Relaxed structures from a DFT study of Si on O's site in HfO2 (P21/c)

They can include metastable forms and reference structures, such as a clean host or a free molecule. Learned potentials proposed many of the starting structures, and made any amorphous part.

A periodic cell (Hf24O47Si), relaxed in r2SCAN:
72
Lattice="5.9776 -5.1817 -5.2301 5.9776 5.1817 -5.2301 3.3847 0 10.4407" pbc="T T T"
O 8.426 0.833 -7.008
Hf 10.137 -0.267 -6.717
Hf 7.293 -2.836 -6.307
Hf 7.3 2.368 -6.311
O 8.994 -1.767 -6.013
O 10.683 1.213 -5.273
O 6.241 -1.29 -5.072
O 11.354 -1.264 -5.128
O 6.197 3.949 -5.106
O 8.167 -3.712 -4.598
O 7.957 1.817 -4.369
Hf 9.754 -2.436 -4.114
Hf 9.694 2.815 -4.08
Hf 6.807 -4.95 -3.689
Hf 6.871 0.219 -3.7
Hf 11.96 0.179 -3.71
O 8.67 -0.69 -3.548
O 5.183 -3.902 -2.654
O 10.4 1.322 -2.695
O 5.298 1.368 -2.736
O 5.672 -1.272 -2.484
O 10.962 -1.332 -2.502
O 5.793 3.878 -2.488
Si 8.247 -3.11 -2.149
O 2.487 0.903 -1.896
O 7.603 0.823 -1.782
O 12.746 0.867 -1.834
Hf 9.349 -0.235 -1.585
Hf 4.16 -0.15 -1.52
Hf 14.441 -0.231 -1.541
Hf 6.08 -2.748 -1.052
Hf 6.45 2.386 -1.102
O 8.063 -1.841 -0.84
O 3.041 -1.72 -0.787
O 8.162 3.515 -0.796
O 4.922 1.273 -0.16
O 9.992 1.211 -0.134
O 10.393 -1.316 0.081
O 5.279 -1.223 0.153
O 7.116 -3.512 0.731
O 7.236 1.713 0.768
O 12.297 1.673 0.806
Hf 8.876 -2.454 1.091
Hf 8.916 2.803 1.086
Hf 6.103 0.203 1.476
Hf 11.091 0.173 1.512
O 7.767 -0.935 1.794
O 12.805 -0.917 1.814
O 7.73 4.292 1.808
O 2.55 -0.871 1.913
O 4.69 1.252 2.432
O 9.513 -3.876 2.493
O 9.551 1.315 2.473
O 4.966 -1.388 2.72
O 10.055 -1.374 2.717
O 10.036 3.836 2.731
O 6.846 0.845 3.414
Hf 3.475 -0.292 3.699
Hf 8.502 -0.249 3.704
Hf 5.592 -2.854 4.149
Hf 5.611 2.337 4.097
O 7.312 -1.747 4.431
O 7.292 3.454 4.41
O 9.106 -3.919 5.144
O 4.043 1.209 5.121
O 9.126 1.234 5.092
O 4.532 -1.311 5.354
O 6.335 1.697 5.99
Hf 8.009 -2.375 6.32
Hf 8.029 2.804 6.3
Hf 5.144 0.205 6.724
O 6.82 -0.887 7.021

A periodic cell (Hf48O95Si), relaxed in r2SCAN:
144
Lattice="-4.249 10.3634 -5.2171 -4.249 -10.3634 -5.2171 -6.8419 0 10.4537" pbc="T T T"
Hf -7.644 0.246 -8.911
O -8.676 -1.307 -7.698
Si -6.211 2.078 -7.353
O -6.858 -4.29 -7.037
Hf -10.296 -0.244 -6.724
Hf -8.021 -2.787 -6.302
Hf -8.39 2.453 -6.273
O -6.39 3.348 -6.062
O -6.333 -1.631 -5.994
O -4.488 6.439 -5.355
O -4.494 -9.079 -5.3
O -4.493 -3.924 -5.336
O -9.741 1.215 -5.277
O -4.444 1.242 -5.32
O -9.127 -1.265 -5.095
O -7.346 1.685 -4.486
O -7.283 -3.443 -4.426
O -7.294 6.914 -4.412
Hf -5.594 -7.524 -4.126
Hf -10.704 -2.371 -4.123
Hf -5.57 -2.347 -4.125
Hf -5.604 2.769 -4.12
Hf -5.577 7.997 -4.139
Hf -8.487 -4.937 -3.71
Hf -3.345 -4.95 -3.701
Hf -8.485 0.215 -3.685
Hf -3.336 0.23 -3.69
Hf -8.47 5.421 -3.677
Hf -3.368 5.395 -3.712
O -6.793 -6.02 -3.426
O -11.869 -0.867 -3.415
O -6.762 -0.876 -3.389
O -6.761 4.295 -3.441
O -5.019 -9.064 -2.667
O -10.053 -3.829 -2.721
O -4.929 -3.807 -2.716
O -4.93 1.342 -2.729
O -10.037 1.352 -2.714
O -4.921 6.53 -2.74
O -4.555 -6.448 -2.487
O -9.569 -1.316 -2.477
O -4.433 -1.309 -2.487
O -4.444 3.85 -2.502
O -9.567 3.861 -2.476
O -12.814 0.909 -1.877
O -2.633 -4.361 -1.772
O -7.757 -4.267 -1.815
O -7.71 0.896 -1.825
O -2.607 0.888 -1.799
O -7.719 6.05 -1.805
Hf -6.07 -5.328 -1.525
Hf -11.129 -0.187 -1.516
Hf -6.013 -0.213 -1.517
Hf -5.999 4.972 -1.531
Hf -8.927 -2.775 -1.065
Hf -3.783 -2.8 -1.091
Hf -8.892 2.393 -1.087
Hf -3.787 2.385 -1.082
Hf -8.912 7.542 -1.073
O -7.17 -6.903 -0.812
O -12.321 -1.67 -0.76
O -7.202 -1.694 -0.78
O -2.058 -1.726 -0.82
O -7.164 3.48 -0.811
O -2.069 3.478 -0.793
O -7.196 8.616 -0.799
O -10.484 -3.904 -0.101
O -5.357 -3.897 -0.115
O -10.413 1.259 -0.144
O -5.341 1.265 -0.121
O -10.484 6.441 -0.091
O -5.348 6.447 -0.128
O -9.981 -6.416 0.123
O -9.996 -1.256 0.122
O -4.868 -1.251 0.114
O -9.953 3.934 0.121
O -4.863 3.94 0.109
O -4.936 -6.383 0.163
O -13.144 1.493 0.629
O -8.186 -8.611 0.808
O -13.28 -3.453 0.819
O -8.155 -3.46 0.813
O -8.098 1.719 0.78
O -3.045 1.732 0.813
O -8.158 6.894 0.81
Hf -6.497 -7.54 1.14
Hf -11.571 -2.352 1.107
Hf -6.422 -2.383 1.093
Hf -11.551 2.762 1.114
Hf -6.422 2.825 1.085
Hf -9.348 -4.945 1.539
Hf -9.234 0.202 1.481
Hf -4.221 0.219 1.525
Hf -9.334 5.385 1.53
O -12.643 4.493 1.702
O -7.645 -6.04 1.835
O -7.552 -0.886 1.831
O -2.504 -0.877 1.802
O -7.602 4.319 1.811
O -12.775 -0.88 1.915
O -10.64 1.269 2.442
O -5.793 -3.851 2.508
O -10.916 -3.844 2.507
O -5.773 1.347 2.491
O -10.899 6.526 2.521
O -10.429 -6.507 2.736
O -10.36 -1.366 2.715
O -5.263 -1.346 2.732
O -10.352 3.868 2.739
O -5.297 3.867 2.728
O -10.414 9.041 2.747
O -8.598 -4.315 3.443
O -8.496 0.871 3.442
O -3.504 0.853 3.43
O -8.578 6.077 3.424
Hf -11.986 -5.387 3.707
Hf -6.88 -5.408 3.736
Hf -11.858 -0.276 3.706
Hf -6.835 -0.223 3.716
Hf -11.957 4.972 3.652
Hf -6.869 4.981 3.7
Hf -9.752 -7.999 4.133
Hf -9.722 2.357 4.116
Hf -4.653 2.386 4.128
Hf -9.757 7.563 4.146
Hf -9.742 -2.813 4.157
O -8.057 -6.906 4.43
O -8.026 -1.728 4.43
O -8.041 3.48 4.429
O -6.211 1.265 5.116
O -5.725 -1.263 5.347
O -10.929 3.912 5.328
O -10.831 -6.446 5.373
O -10.813 -1.266 5.367
O -10.859 9.143 5.359
O -9.005 1.735 6.036
O -9.055 -3.393 6.072
Hf -7.304 -2.365 6.323
Hf -7.299 2.821 6.315
Hf -5.087 0.226 6.739
O -8.459 -0.842 7.042
O -8.496 4.314 7.034
O -6.659 1.341 7.736
Hf -7.732 -0.201 8.929

A periodic cell (Hf24O47Si), relaxed in r2SCAN:
72
Lattice="5.9776 -5.1817 -5.2301 5.9776 5.1817 -5.2301 3.3847 0 10.4407" pbc="T T T"
O 8.509 0.884 -7.052
Hf 10.271 -0.204 -6.722
Hf 7.324 2.374 -6.352
Hf 7.292 -2.782 -6.349
O 8.99 -1.72 -6.066
O 10.664 1.34 -5.324
O 6.218 -1.25 -5.164
O 11.204 -1.391 -5.113
O 6.238 3.942 -5.144
O 7.985 -3.451 -4.406
O 7.972 1.8 -4.391
Hf 9.713 -2.412 -4.153
Hf 9.726 2.802 -4.124
Hf 11.953 0.105 -3.787
Hf 6.862 0.218 -3.745
O 8.588 -0.844 -3.489
O 5.328 -3.792 -2.79
O 5.294 1.365 -2.759
O 10.377 1.284 -2.745
O 5.731 -1.267 -2.585
O 10.881 -1.373 -2.53
O 5.865 3.865 -2.512
O 12.771 0.871 -1.946
O 7.537 0.748 -1.815
O 2.473 0.886 -1.838
Hf 4.177 -0.168 -1.561
Hf 9.318 -0.231 -1.573
Hf 14.466 -0.225 -1.61
Hf 11.582 2.286 -1.162
Hf 6.248 -2.654 -1.15
Hf 6.484 2.343 -1.129
O 8.363 3.152 -1.003
O 8.15 -1.78 -0.919
O 3.027 -1.682 -0.806
Si 7.377 -4.816 -0.69
O 4.862 1.228 -0.145
O 10.038 1.188 -0.135
O 10.483 -1.28 0.072
O 5.324 -1.234 0.073
O 7.213 -3.468 0.642
O 12.338 1.678 0.73
O 7.197 1.708 0.757
Hf 8.939 -2.364 0.996
Hf 8.934 2.764 1.006
Hf 0.868 0.193 1.468
Hf 6.035 0.213 1.453
Hf 11.167 0.196 1.506
O 7.757 -0.877 1.715
O 12.897 -0.863 1.808
O 2.639 -0.754 1.841
O 7.7 4.175 1.818
O 9.535 -3.848 2.404
O 9.579 1.324 2.44
O 4.474 1.291 2.464
O 5.047 -1.446 2.623
O 10.054 -1.34 2.671
O 10.062 3.849 2.674
O 6.769 0.857 3.36
Hf 8.484 -0.222 3.636
Hf 3.628 -0.263 3.685
Hf 5.636 2.39 4.097
O 7.304 -1.733 4.344
O 7.306 3.497 4.418
O 9.113 -3.933 5.036
O 9.12 1.257 5.042
O 4.126 1.263 5.057
O 4.571 -1.28 5.297
O 6.365 1.727 6.002
Hf 8.023 -2.356 6.227
Hf 8.057 2.818 6.287
Hf 5.157 0.225 6.704
O 6.837 -0.877 6.987

A periodic cell (Hf24O47Si), relaxed in r2SCAN:
72
Lattice="5.9776 -5.1817 -5.2301 5.9776 5.1817 -5.2301 3.3847 0 10.4407" pbc="T T T"
O 8.444 0.825 -7.02
Hf 10.157 -0.241 -6.726
Hf 7.287 -2.791 -6.301
Hf 7.303 2.36 -6.333
O 9.032 -1.787 -6.015
O 10.734 1.242 -5.3
O 6.244 -1.298 -5.069
O 11.396 -1.228 -5.149
O 6.192 3.899 -5.144
O 7.971 1.799 -4.42
O 8.098 -3.537 -4.302
Hf 9.873 -2.366 -4.12
Hf 9.713 2.788 -4.11
Hf 6.881 0.232 -3.714
Hf 11.985 0.216 -3.724
O 8.689 -0.679 -3.575
O 5.241 -3.89 -2.664
O 10.436 1.335 -2.721
O 5.285 1.369 -2.743
O 5.673 -1.252 -2.492
O 10.99 -1.316 -2.523
O 5.797 3.869 -2.509
Si 8.19 -3.191 -2.419
O 7.634 0.902 -1.859
O 12.78 0.909 -1.866
O 2.445 0.875 -1.79
Hf 9.306 -0.276 -1.582
Hf 14.443 -0.231 -1.564
Hf 4.16 -0.153 -1.516
Hf 6.46 2.378 -1.122
Hf 6.188 -2.68 -1.045
O 3.046 -1.738 -0.821
O 8.159 3.53 -0.815
O 7.974 -1.507 -0.621
O 10.003 1.206 -0.151
O 4.913 1.3 -0.169
O 10.439 -1.323 0.083
O 5.26 -1.202 0.153
O 7.195 -3.554 0.638
O 7.253 1.687 0.738
O 12.307 1.669 0.804
Hf 8.877 -2.404 1.048
Hf 8.923 2.803 1.068
Hf 0.78 0.119 1.511
Hf 6.13 0.187 1.48
Hf 11.105 0.174 1.501
O 2.552 -0.903 1.841
O 12.829 -0.905 1.808
O 7.732 4.283 1.801
O 7.725 -0.998 1.924
O 4.704 1.256 2.403
O 9.523 -3.859 2.481
O 9.559 1.31 2.461
O 4.954 -1.378 2.719
O 10.074 -1.364 2.732
O 10.035 3.836 2.714
O 6.85 0.866 3.418
Hf 3.454 -0.285 3.645
Hf 8.489 -0.257 3.727
Hf 5.585 -2.849 4.14
Hf 5.592 2.34 4.087
O 7.276 3.464 4.407
O 7.301 -1.735 4.478
O 9.146 -3.943 5.134
O 4.018 1.213 5.075
O 9.121 1.231 5.094
O 4.527 -1.301 5.35
O 6.305 1.698 6.008
Hf 8.004 -2.367 6.34
Hf 8 2.778 6.281
Hf 5.114 0.207 6.733
O 6.807 -0.87 7.033

A periodic cell (Hf24O47Si, charge +2), relaxed in r2SCAN:
72
Lattice="5.9776 -5.1817 -5.2301 5.9776 5.1817 -5.2301 3.3847 0 10.4407" pbc="T T T"
O 8.474 0.85 -7.041
Hf 10.155 -0.29 -6.757
Hf 7.295 -2.813 -6.297
Hf 7.297 2.341 -6.323
O 9.007 -1.768 -6.021
O 10.72 1.225 -5.316
O 11.342 -1.265 -5.165
O 6.226 -1.284 -5.082
O 6.186 3.906 -5.133
O 8.03 -3.515 -4.425
O 7.957 1.774 -4.396
Hf 9.75 -2.389 -4.106
Hf 9.679 2.764 -4.105
Hf 6.849 0.212 -3.696
Hf 11.99 0.17 -3.743
O 8.639 -0.728 -3.537
O 5.429 -3.909 -2.663
O 5.254 1.322 -2.729
O 10.421 1.29 -2.732
O 11.068 -1.3 -2.568
O 5.757 -1.344 -2.473
O 5.79 3.833 -2.532
O 12.785 0.895 -1.879
O 2.487 0.841 -1.776
O 7.611 0.848 -1.807
Si 8.7 -2.971 -1.741
Hf 9.368 -0.217 -1.623
Hf 14.443 -0.246 -1.572
Hf 4.204 -0.197 -1.489
Hf 6.425 2.358 -1.11
Hf 6.147 -2.769 -0.994
O 3.032 -1.737 -0.776
O 7.986 -1.708 -0.765
O 8.139 3.488 -0.812
O 4.891 1.254 -0.124
O 10.016 1.254 -0.143
O 10.377 -1.286 0.094
O 5.29 -1.271 0.153
O 7.16 -3.514 0.704
O 7.209 1.707 0.777
O 12.335 1.664 0.802
Hf 8.908 2.783 1.076
Hf 8.872 -2.381 1.175
Hf 0.838 0.147 1.439
Hf 6.052 0.219 1.491
Hf 11.099 0.192 1.509
O 7.693 -0.933 1.845
O 12.8 -0.93 1.808
O 7.755 4.29 1.784
O 2.55 -0.87 1.891
O 9.569 -3.882 2.43
O 4.494 1.174 2.442
O 9.541 1.303 2.476
O 4.944 -1.438 2.727
O 10.017 -1.353 2.74
O 10.048 3.811 2.721
O 6.759 0.874 3.392
Hf 3.486 -0.409 3.676
Hf 8.458 -0.222 3.718
Hf 5.634 -2.88 4.142
Hf 5.597 2.407 4.068
O 7.272 3.467 4.419
O 7.294 -1.718 4.468
O 3.715 1.419 4.81
O 9.101 -3.947 5.087
O 9.084 1.24 5.099
O 4.511 -1.202 5.341
O 6.191 1.687 5.971
Hf 8.053 -2.4 6.31
Hf 7.99 2.767 6.291
Hf 5.207 0.137 6.826
O 6.868 -0.915 7.069

A periodic cell (Hf24O47Si, charge +4), relaxed in r2SCAN:
72
Lattice="5.9776 -5.1817 -5.2301 5.9776 5.1817 -5.2301 3.3847 0 10.4407" pbc="T T T"
O 8.422 0.878 -7.036
Hf 10.058 -0.141 -6.786
Hf 7.301 -2.775 -6.343
Hf 7.251 2.379 -6.3
O 9.135 -1.745 -6.012
O 10.755 1.281 -5.317
O 11.662 -1.095 -5.243
O 6.242 -1.273 -5.131
O 6.176 3.907 -5.112
O 7.98 1.76 -4.373
O 8.026 -3.434 -4.344
Hf 9.707 -2.408 -4.127
Hf 9.698 2.795 -4.128
Hf 6.859 0.173 -3.733
Hf 11.959 0.297 -3.584
O 8.613 -0.842 -3.474
O 5.469 -3.86 -2.708
O 10.368 1.345 -2.672
O 5.284 1.365 -2.737
O 10.906 -1.358 -2.583
O 5.74 -1.314 -2.506
O 6.04 3.949 -2.354
O 7.59 0.729 -1.781
O 12.718 0.842 -1.766
O 2.472 0.884 -1.805
Hf 14.443 -0.217 -1.569
Hf 9.349 -0.266 -1.547
Hf 4.136 -0.238 -1.544
Hf 6.396 2.099 -1.11
Si 6.92 4.708 -1.054
Hf 6.339 -2.696 -1.017
O 8.19 -1.904 -0.935
O 2.981 -1.699 -0.751
O 8.096 3.513 -0.85
O 4.85 1.242 -0.099
O 9.959 1.234 -0.097
O 5.334 -1.263 0.092
O 10.467 -1.279 0.061
O 7.116 -3.398 0.848
O 7.193 1.703 0.769
O 12.316 1.692 0.825
Hf 8.907 -2.418 1.054
Hf 8.908 2.775 1.136
Hf 0.858 0.195 1.347
Hf 6.066 0.186 1.515
Hf 11.087 0.196 1.478
O 7.775 -0.866 1.743
O 12.927 -0.857 1.798
O 7.732 4.347 1.76
O 2.611 -0.761 1.9
O 9.538 -3.845 2.473
O 4.431 1.305 2.497
O 9.537 1.326 2.49
O 4.996 -1.375 2.704
O 10.076 -1.338 2.697
O 10.026 3.836 2.715
O 6.723 0.823 3.402
Hf 3.645 -0.235 3.656
Hf 8.462 -0.238 3.677
Hf 5.575 2.378 4.096
Hf 5.59 -2.841 4.193
O 7.3 -1.738 4.424
O 7.297 3.414 4.356
O 9.145 -3.925 5.055
O 3.996 1.212 5.089
O 9.09 1.231 5.09
O 4.472 -1.304 5.317
O 6.271 1.715 5.999
Hf 7.953 2.728 6.226
Hf 8.038 -2.365 6.293
Hf 5.114 0.197 6.751
O 6.824 -0.889 7.029

A periodic cell (Hf24O47Si, charge +6), relaxed in r2SCAN:
72
Lattice="5.9776 -5.1817 -5.2301 5.9776 5.1817 -5.2301 3.3847 0 10.4407" pbc="T T T"
O 8.547 0.924 -7.08
Hf 10.196 -0.195 -6.769
Hf 7.289 -2.749 -6.303
Hf 7.316 2.378 -6.325
O 9.006 -1.7 -6.039
O 10.779 1.349 -5.301
O 6.173 3.924 -5.176
O 6.219 -1.245 -5.111
O 11.287 -1.182 -5.132
O 8.024 -3.481 -4.37
O 7.989 1.781 -4.431
Hf 9.674 -2.342 -4.172
Hf 9.694 2.817 -4.213
Hf 6.833 0.261 -3.722
Hf 11.629 0.239 -3.625
O 8.549 -0.813 -3.414
O 5.238 1.388 -2.737
O 10.269 1.374 -2.676
O 5.605 -3.853 -2.625
O 5.799 3.87 -2.572
O 10.834 -1.293 -2.519
O 5.729 -1.249 -2.527
O 12.715 0.861 -1.96
O 2.45 0.905 -1.837
O 7.57 0.977 -1.783
Hf 14.48 -0.137 -1.555
Hf 9.211 -0.205 -1.515
Hf 4.168 -0.124 -1.541
Hf 6.259 -2.554 -1.074
Hf 6.332 2.459 -1.142
O 7.894 4.393 -0.913
O 8.109 -1.823 -0.84
O 3.013 -1.654 -0.805
O 9.997 1.21 -0.082
O 4.9 1.345 -0.134
O 10.444 -1.323 0.081
O 5.342 -1.166 0.062
O 7.189 -3.696 0.606
O 7.263 1.914 0.705
O 12.359 1.68 0.758
Hf 8.969 -2.253 1.123
Hf 9.079 2.625 1.145
Hf 0.834 0.131 1.383
Hf 6.133 0.338 1.415
Hf 11.192 0.182 1.523
O 7.861 4.44 1.61
O 7.76 -0.814 1.713
O 12.867 -0.886 1.779
O 2.627 -0.801 1.847
O 9.5 -3.809 2.459
O 9.598 1.303 2.528
O 4.461 1.362 2.493
O 5.106 -1.414 2.577
O 10.041 -1.304 2.714
O 10.021 3.852 2.68
O 6.747 0.891 3.331
Hf 3.751 -0.288 3.414
Hf 8.459 -0.201 3.715
Hf 5.645 -2.857 4.147
Hf 5.671 2.481 4.065
O 7.315 3.487 4.275
O 7.309 -1.722 4.41
O 9.103 -3.926 5.096
O 9.08 1.267 5.089
O 4.437 -1.35 5.218
O 3.609 1.009 5.178
Si 2.187 0.211 5.571
O 6.178 1.736 5.916
Hf 8.058 -2.352 6.287
Hf 8.005 2.778 6.258
Hf 5.189 0.181 6.786
O 6.843 -0.87 7.012

A periodic cell (Hf48O95Si, charge +6), relaxed in r2SCAN:
144
Lattice="-4.249 10.3634 -5.2171 -4.249 -10.3634 -5.2171 -6.8419 0 10.4537" pbc="T T T"
Hf -7.633 0.111 -9.049
O -8.659 -1.342 -7.755
O -8.826 1.297 -7.806
O -6.794 -4.149 -7.055
Hf -10.266 -0.209 -6.736
Hf -8.128 -2.782 -6.341
Hf -8.198 2.595 -6.25
O -6.59 -0.756 -6.106
O -6.307 -6.874 -6.009
O -6.332 3.324 -6.037
O -4.497 -9.141 -5.315
O -4.491 -3.956 -5.313
O -9.653 1.314 -5.264
O -4.479 6.395 -5.328
O -4.874 0.99 -5.238
O -9.145 -1.22 -5.096
Si -6.286 0.21 -4.844
O -7.261 1.474 -4.578
O -7.214 -3.306 -4.507
O -7.298 6.904 -4.393
Hf -5.571 -7.529 -4.156
Hf -5.415 -2.579 -4.059
Hf -10.746 -2.375 -4.134
Hf -5.494 2.933 -4.073
Hf -5.593 7.973 -4.144
Hf -3.288 -5.025 -3.685
Hf -8.446 -4.924 -3.727
Hf -8.499 5.424 -3.658
Hf -3.324 5.439 -3.692
O -6.602 -0.746 -3.578
Hf -8.796 0.216 -3.581
Hf -3.286 0.162 -3.627
O -6.733 -5.991 -3.455
O -11.852 -0.836 -3.404
O -6.783 4.265 -3.426
O -4.866 -3.879 -2.685
O -10.018 -3.824 -2.744
O -10.157 1.372 -2.667
O -4.941 1.371 -2.739
O -4.924 6.521 -2.713
O -4.498 -6.49 -2.5
O -9.579 -1.307 -2.484
O -4.456 -1.347 -2.501
O -9.553 3.852 -2.502
O -4.42 3.892 -2.501
O -7.694 -4.23 -1.881
O -7.735 0.893 -1.913
O -2.603 -4.375 -1.774
O -12.907 0.841 -1.757
O -2.611 0.863 -1.827
O -7.717 6.058 -1.81
Hf -6.075 -5.357 -1.525
Hf -11.2 -0.208 -1.462
Hf -5.97 -0.162 -1.471
Hf -6.017 4.979 -1.515
Hf -8.881 -2.775 -1.086
Hf -3.755 -2.822 -1.053
Hf -8.884 2.418 -1.076
Hf -3.761 2.4 -1.076
Hf -8.905 7.566 -1.092
O -7.164 -1.676 -0.877
O -7.204 -6.866 -0.798
O -12.321 -1.737 -0.791
O -2.062 -1.734 -0.811
O -7.156 3.469 -0.814
O -7.169 8.645 -0.819
O -10.45 -3.919 -0.131
O -5.355 -3.924 -0.108
O -10.437 1.256 -0.085
O -5.319 1.271 -0.117
O -10.465 6.43 -0.107
O -5.311 6.469 -0.135
O -10.005 -6.437 0.121
O -4.887 -6.423 0.121
O -9.984 -1.256 0.081
O -4.853 -1.243 0.106
O -9.97 3.912 0.106
O -4.847 3.956 0.098
O -8.207 -8.627 0.814
O -13.245 -3.484 0.775
O -8.141 -3.456 0.776
O -8.088 1.719 0.758
O -3.002 1.73 0.798
O -8.159 6.9 0.796
O -13.25 1.645 0.904
Hf -11.507 -2.47 1.009
Hf -6.537 -7.532 1.101
Hf -6.409 -2.385 1.068
Hf -11.54 2.779 1.066
Hf -6.391 2.835 1.084
Hf -9.199 0.21 1.429
Hf -9.321 -4.973 1.515
Hf -4.197 0.223 1.534
Hf -9.316 5.379 1.514
O -7.625 -6.032 1.825
O -7.54 -0.853 1.757
O -2.449 -0.831 1.802
O -12.717 4.26 1.834
O -7.595 4.301 1.797
O -12.688 -0.903 1.861
O -10.891 -3.886 2.498
O -5.794 -3.836 2.505
O -10.882 1.303 2.534
O -5.759 1.356 2.503
O -10.905 6.468 2.507
O -10.231 -1.461 2.62
O -10.426 -6.544 2.725
O -5.272 -1.323 2.721
O -10.396 3.823 2.708
O -5.253 3.892 2.701
O -10.421 8.996 2.711
O -8.577 -4.367 3.421
Hf -11.596 -0.325 3.431
O -8.6 0.836 3.379
O -3.421 0.921 3.404
O -8.567 6.036 3.397
Hf -11.97 -5.394 3.675
Hf -6.853 -5.413 3.714
Hf -6.846 -0.225 3.694
Hf -11.969 4.939 3.693
Hf -6.825 4.996 3.654
Hf -9.618 2.445 4.083
Hf -4.673 2.384 4.125
Hf -9.767 7.503 4.107
Hf -9.778 -7.984 4.153
Hf -9.67 -2.891 4.15
O -8.05 -6.933 4.44
O -8.03 -1.737 4.415
O -7.995 3.453 4.385
O -6.254 1.255 5.104
O -10.919 -1.366 5.246
O -5.723 -1.26 5.328
O -10.856 3.867 5.326
O -10.843 9.071 5.3
O -10.828 -6.462 5.351
O -9.009 -3.491 6.046
O -9.157 1.711 5.962
Hf -7.26 -2.411 6.303
Hf -7.296 2.795 6.322
Hf -5.105 0.206 6.741
O -8.484 -0.909 7.031
O -8.509 4.282 7.043
O -6.695 1.319 7.714
Hf -7.715 -0.243 8.908

A periodic cell (Hf24O47Si, charge +6), relaxed in r2SCAN:
72
Lattice="5.9776 -5.1817 -5.2301 5.9776 5.1817 -5.2301 3.3847 0 10.4407" pbc="T T T"
O 8.491 0.944 -7.089
Hf 10.136 -0.223 -6.781
Hf 7.28 2.416 -6.312
Hf 7.32 -2.771 -6.249
O 8.989 -1.649 -5.942
O 10.792 1.298 -5.334
O 6.253 -1.201 -5.105
O 11.331 -1.17 -5.128
O 6.194 3.953 -5.106
O 8.057 1.7 -4.452
O 8.059 -3.488 -4.367
Hf 9.72 2.848 -4.248
Hf 9.717 -2.35 -4.13
Hf 6.856 0.243 -3.691
Hf 11.755 0.235 -3.617
O 8.491 -0.973 -3.18
O 5.299 -3.833 -2.719
O 5.31 1.387 -2.74
O 10.324 1.394 -2.695
O 5.775 -1.303 -2.522
O 10.915 -1.252 -2.548
O 5.769 3.894 -2.509
O 12.712 0.861 -1.878
O 2.525 0.942 -1.832
O 7.599 0.928 -1.713
O 7.615 -4.246 -1.601
Hf 9.361 -0.007 -1.566
Hf 4.219 -0.123 -1.548
Hf 14.482 -0.096 -1.512
Hf 6.158 -2.782 -1.179
Hf 6.394 2.472 -1.088
O 3.025 -1.655 -0.826
O 8.151 3.914 -0.722
O 10.133 -1.376 -0.093
O 4.922 1.338 -0.126
O 10.02 1.315 -0.079
Si 8.02 -4.841 0.007
O 5.4 -1.218 0.017
O 7.231 -3.438 0.649
O 12.359 1.733 0.761
O 7.239 1.921 0.795
Hf 9.029 2.803 1.063
Hf 9.018 -2.322 1.292
Hf 6.141 0.298 1.401
Hf 0.86 0.193 1.523
Hf 11.163 0.29 1.545
O 7.806 4.681 1.484
O 7.809 -0.807 1.623
O 2.619 -0.876 1.848
O 12.789 -0.896 1.78
O 5.103 -1.383 2.548
O 4.483 1.376 2.492
O 9.564 1.384 2.497
O 9.572 -3.794 2.582
O 10.084 -1.28 2.723
O 9.96 3.905 2.668
Hf 3.728 -0.275 3.411
O 6.74 0.853 3.355
Hf 8.504 -0.136 3.699
Hf 5.678 2.459 4.049
Hf 5.695 -2.763 4.151
O 7.399 -1.727 4.335
O 7.323 3.489 4.28
O 9.137 -3.91 5.141
O 9.083 1.301 5.099
O 4.616 -1.27 5.228
O 3.616 1.008 5.231
O 6.134 1.807 5.926
Hf 8.065 -2.323 6.272
Hf 8.013 2.808 6.28
Hf 5.193 0.202 6.782
O 6.889 -0.81 6.989

A periodic cell (Hf24O47Si, charge +6), relaxed in HSE06:
72
Lattice="5.9776 -5.1817 -5.2301 5.9776 5.1817 -5.2301 3.3847 0 10.4407" pbc="T T T"
O 8.451 0.869 -7.064
Hf 10.142 -0.192 -6.805
Hf 7.266 2.346 -6.321
O 8.989 -1.719 -5.961
O 6.038 -3.904 -5.276
O 10.761 1.261 -5.33
O 6.255 -1.265 -5.172
O 11.476 -1.16 -5.24
O 6.155 3.864 -5.122
Hf 10.095 -2.329 -4.405
O 8.034 1.577 -4.441
Hf 9.681 2.76 -4.163
Hf 6.737 0.178 -3.759
Hf 12.054 0.286 -3.726
O 8.37 -2.04 -3.381
O 5.302 1.292 -2.765
O 5.289 -3.906 -2.701
O 10.43 1.325 -2.724
O 10.786 -1.299 -2.574
O 5.744 -1.355 -2.523
O 5.768 3.804 -2.547
O 7.695 -4.132 -1.979
Si 8.828 -2.927 -2.033
O 7.672 0.738 -1.934
O 12.809 0.957 -1.878
O 2.496 0.912 -1.716
Hf 14.487 -0.191 -1.558
Hf 4.169 -0.244 -1.518
Hf 9.465 -0.016 -1.456
Hf 6.536 2.291 -1.193
Hf 6.191 -2.779 -1.063
O 8.193 -1.767 -0.986
O 8.181 3.414 -0.87
O 2.996 -1.747 -0.788
O 9.717 -3.622 -0.588
O 4.909 1.254 -0.177
O 10.037 1.363 -0.108
O 5.306 -1.272 0.083
O 10.427 -1.178 0.078
O 7.18 -3.443 0.672
O 7.171 1.718 0.727
O 12.382 1.689 0.737
Hf 8.897 -2.351 1.057
Hf 8.88 2.829 1.094
Hf 0.754 0.002 1.547
Hf 6.03 0.177 1.463
Hf 11.134 0.26 1.502
O 7.697 -0.862 1.702
O 2.552 -0.86 1.783
O 12.782 -0.93 1.828
O 7.708 4.302 1.834
O 9.572 -3.826 2.388
O 4.165 1.398 2.363
O 9.521 1.357 2.473
O 4.914 -1.33 2.684
O 9.974 -1.292 2.654
O 10.036 3.859 2.728
O 6.646 0.899 3.314
Hf 8.425 -0.156 3.639
Hf 3.407 -0.373 3.673
Hf 10.636 -2.681 3.965
Hf 5.672 -2.766 4.127
Hf 5.672 2.474 4.104
O 7.329 -1.673 4.42
O 7.28 3.542 4.433
O 9.038 1.234 5.097
O 4.465 -1.123 5.335
O 6.16 1.721 5.956
Hf 8.075 -2.391 6.284
Hf 7.956 2.759 6.295
Hf 5.207 0.138 6.838
O 6.87 -0.901 7.051
